Relaxed structures: Sc5Co2Au

One point defect at a time was put into Sc5Co2Au: Au-on-Sc antisite (site 3 of 3); Co vacancy (site 2 of 2); Co-on-Au antisite. The perfect cell has 32 atoms. Its lattice was held, and the atoms relaxed.

A neutral Au-on-Sc antisite (site 3 of 3) in Sc5Co2Au (Fmmm), 32-atom cell, relaxed in r2SCAN:
32
Lattice="3.4311 3.4311 -6.419 3.4311 3.4311 6.419 6.8621 -6.8621 0" pbc="T T T"
Sc 9.125 -1.224 -4.679
Sc 4.559 1.271 -4.648
Au 6.9 0.058 -3.246
Au 3.439 3.399 -3.199
Sc 4.722 -1.291 -1.876
Sc 11.46 -1.167 -1.912
Sc 9.138 1.155 -1.844
Sc 7.987 -2.168 -1.749
Sc 2.299 1.132 -1.69
Sc 5.727 2.205 -1.735
Sc 10.276 -3.391 -0.079
Co 9.557 -0.911 -0.122
Co 11.204 0.736 -0.122
Co 7.558 -4.127 0.032
Co 5.92 -2.489 0.015
Co 2.687 -0.945 -0.038
Co 4.376 0.744 -0.038
Co 7.455 2.838 -0.044
Co 5.825 4.468 0.058
Sc 7.118 0.162 0.209
Sc 10.131 3.175 0.209
Sc 2.265 1.166 1.615
Sc 8.086 -2.263 1.74
Sc 4.613 -1.182 1.738
Sc 5.591 2.303 1.771
Sc 11.39 -1.096 1.906
Au 9.404 0.889 2.061
Au 6.804 -0.037 3.173
Au 3.463 3.423 3.22
Sc 9.03 -1.125 4.67
Sc 4.657 1.135 4.684
Sc 10.253 -3.414 6.34

A neutral Au-on-Sc antisite (site 3 of 3) in Sc5Co2Au (Fmmm), 32-atom cell, relaxed in PBEsol:
32
Lattice="3.4255 3.4255 -6.2279 3.4255 3.4255 6.2279 6.8545 -6.8545 0" pbc="T T T"
Sc 9.141 -1.181 -4.535
Sc 4.546 1.216 -4.506
Au 6.878 0.057 -3.118
Au 3.417 3.41 -3.121
Sc 4.687 -1.262 -1.785
Sc 11.413 -1.137 -1.785
Sc 9.11 1.167 -1.771
Sc 7.951 -2.223 -1.717
Sc 2.303 1.123 -1.684
Sc 5.741 2.257 -1.678
Sc 10.266 -3.391 -0.058
Co 9.464 -0.904 -0.101
Co 11.181 0.813 -0.101
Co 7.67 -4.245 0.005
Co 5.947 -2.522 0.039
Co 2.601 -0.931 -0.034
Co 4.356 0.824 -0.034
Co 7.628 2.648 0.001
Co 5.9 4.376 0.043
Sc 7.04 0.096 0.172
Sc 10.18 3.236 0.172
Sc 2.285 1.14 1.618
Sc 8.032 -2.29 1.693
Sc 4.569 -1.144 1.663
Sc 5.635 2.305 1.722
Sc 11.332 -1.055 1.777
Au 9.293 0.984 1.905
Au 6.794 -0.027 3.109
Au 3.441 3.434 3.107
Sc 9.074 -1.1 4.511
Sc 4.594 1.11 4.55
Sc 10.242 -3.415 6.17

A neutral Co vacancy (site 2 of 2) in Sc5Co2Au (Fmmm), 32-atom cell, relaxed in r2SCAN:
{"group": "Cmm2", "cell": {"a": 9.705, "b": 12.838, "c": 9.704}, "sites": [["Au", "4c", 0.25, 0.25, 0.0045], ["Au", "4c", 0.25, 0.25, 0.5062], ["Co", "2a", 0, 0, 0.1252], ["Co", "2a", 0, 0, 0.3712], ["Co", "2b", 0, 0.5, 0.8396], ["Co", "4d", 0.1159, 0.5, 0.2578], ["Co", "4d", 0.1294, 0, 0.7549], ["Sc", "4d", 0.2431, 0.5, 0.5028], ["Sc", "4d", 0.2485, 0.5, 0.9972], ["Sc", "4e", 0, 0.1317, 0.5826], ["Sc", "4e", 0, 0.1373, 0.9236], ["Sc", "4e", 0, 0.3491, 0.4092], ["Sc", "4e", 0, 0.3654, 0.0727], ["Sc", "8f", 0.1708, 0.3603, 0.7539], ["Sc", "8f", 0.1746, 0.1349, 0.2507]]}

A neutral Co vacancy (site 2 of 2) in Sc5Co2Au (Fmmm), 32-atom cell, relaxed in PBEsol:
{"group": "Cmm2", "cell": {"a": 9.689, "b": 12.456, "c": 9.694}, "sites": [["Au", "4c", 0.25, 0.25, 0.0009], ["Au", "4c", 0.25, 0.25, 0.5052], ["Co", "2a", 0, 0, 0.1212], ["Co", "2a", 0, 0, 0.3797], ["Co", "2b", 0, 0.5, 0.8663], ["Co", "4d", 0.129, 0.5, 0.2556], ["Co", "4d", 0.1325, 0, 0.7516], ["Sc", "4d", 0.2478, 0, 0.4986], ["Sc", "4d", 0.2485, 0, 0.9984], ["Sc", "4e", 0, 0.1364, 0.5852], ["Sc", "4e", 0, 0.1378, 0.9174], ["Sc", "4e", 0, 0.3581, 0.4071], ["Sc", "4e", 0, 0.3658, 0.0807], ["Sc", "8f", 0.1671, 0.1373, 0.2495], ["Sc", "8f", 0.1676, 0.3627, 0.7526]]}

A neutral Co-on-Au antisite in Sc5Co2Au (Fmmm), 32-atom cell, relaxed in r2SCAN:
{"group": "C222", "cell": {"a": 9.705, "b": 12.838, "c": 9.704}, "sites": [["Au", "2a", 0, 0, 0], ["Au", "2b", 0, 0.5, 0], ["Au", "2d", 0, 0, 0.5], ["Co", "2c", 0, 0.5, 0.5], ["Co", "4k", 0.25, 0.25, 0.1327], ["Co", "4k", 0.25, 0.25, 0.367], ["Co", "8l", 0.133, 0.2488, 0.7485], ["Sc", "4g", 0, 0.2537, 0], ["Sc", "4h", 0, 0.2396, 0.5], ["Sc", "8l", 0.0707, 0.3887, 0.2613], ["Sc", "8l", 0.0786, 0.1109, 0.2472], ["Sc", "8l", 0.2357, 0.3908, 0.5719], ["Sc", "8l", 0.2499, 0.1131, 0.9234]]}

A neutral Co-on-Au antisite in Sc5Co2Au (Fmmm), 32-atom cell, relaxed in PBEsol:
{"group": "C222", "cell": {"a": 9.689, "b": 12.456, "c": 9.694}, "sites": [["Au", "2a", 0, 0, 0], ["Au", "2b", 0, 0.5, 0], ["Au", "2d", 0, 0, 0.5], ["Co", "2c", 0, 0.5, 0.5], ["Co", "4k", 0.25, 0.25, 0.1262], ["Co", "4k", 0.25, 0.25, 0.3739], ["Co", "8l", 0.1266, 0.2479, 0.7485], ["Sc", "4g", 0, 0.253, 0], ["Sc", "4h", 0, 0.2402, 0.5], ["Sc", "8l", 0.0748, 0.388, 0.2609], ["Sc", "8l", 0.0838, 0.1111, 0.2476], ["Sc", "8l", 0.2363, 0.3902, 0.5766], ["Sc", "8l", 0.2498, 0.3867, 0.9185]]}
